Nb4CN3 (P-3m1)

The starting structure is that of NbN (P6_3/mmc), with 1/4 of the N replaced by C in one ordered arrangement.

How was it computed?
Quantum ESPRESSO relaxed the cell in PBEsol, with GBRV 1.5 ultrasoft PBEsol pseudopotentials, cutoffs of 40 Ry for the orbitals and 320 Ry for the density, and Gaussian smearing of 0.1 eV. A copy was also relaxed with the machine-learned potential PET-MAD-S 1.6.

Computing times, on virtual CPUs of a shared server
Method | k-points | One run
PBEsol (Quantum ESPRESSO) | 15×15×4 | 2 min on 4 CPUs
r2SCAN (VASP) | 15×15×4 | not given
PET-MAD-S 1.6 | n/a | under 1 s on 1 CPU
One run is the wall time to compute the 8-atom cell from scratch, at fixed geometry with those k-points, plus any analysis of its bands, orbitals and charges, which differs between methods.

The density of states is a broadened average over interpolated bands, and can be 20% or more from the value at the Fermi level itself. The formation energy's elemental references include diamond-cubic C. The k-mesh alone can make changes of about 3% in the density of states, so its trend here is hardly resolved.

Where are the atoms?
The crystal is trigonal (P-3m1). Its primitive cell in extended XYZ format, in Å:
8
Lattice="0 -2.5839 1.4918 0 2.5839 1.4918 -10.9415 0 0" pbc="T T T"
C -5.471 0 0
N 0 0 0
N -8.228 0 0
N -2.713 0 0
Nb -1.376 0.861 1.492
Nb -9.565 -0.861 1.492
Nb -6.804 0.861 1.492
Nb -4.138 -0.861 1.492

What does the calculation predict?
Method | Formation energy (eV/atom) | Volume per atom (Å³) | Bulk modulus (GPa) | Density of states at E_F (states/eV per atom)
PBEsol | −1.176 | 10.54 | n/a | 0.30
PET-MAD-S 1.6 | −1.181 | 10.86 | 267 | n/a

It has no band gap in PBEsol, and the states at the Fermi level are mainly Nb d.

What is known of its stability?
At 0 K, PET-MAD-S 1.6 finds no imaginary vibration in a supercell of 32 atoms.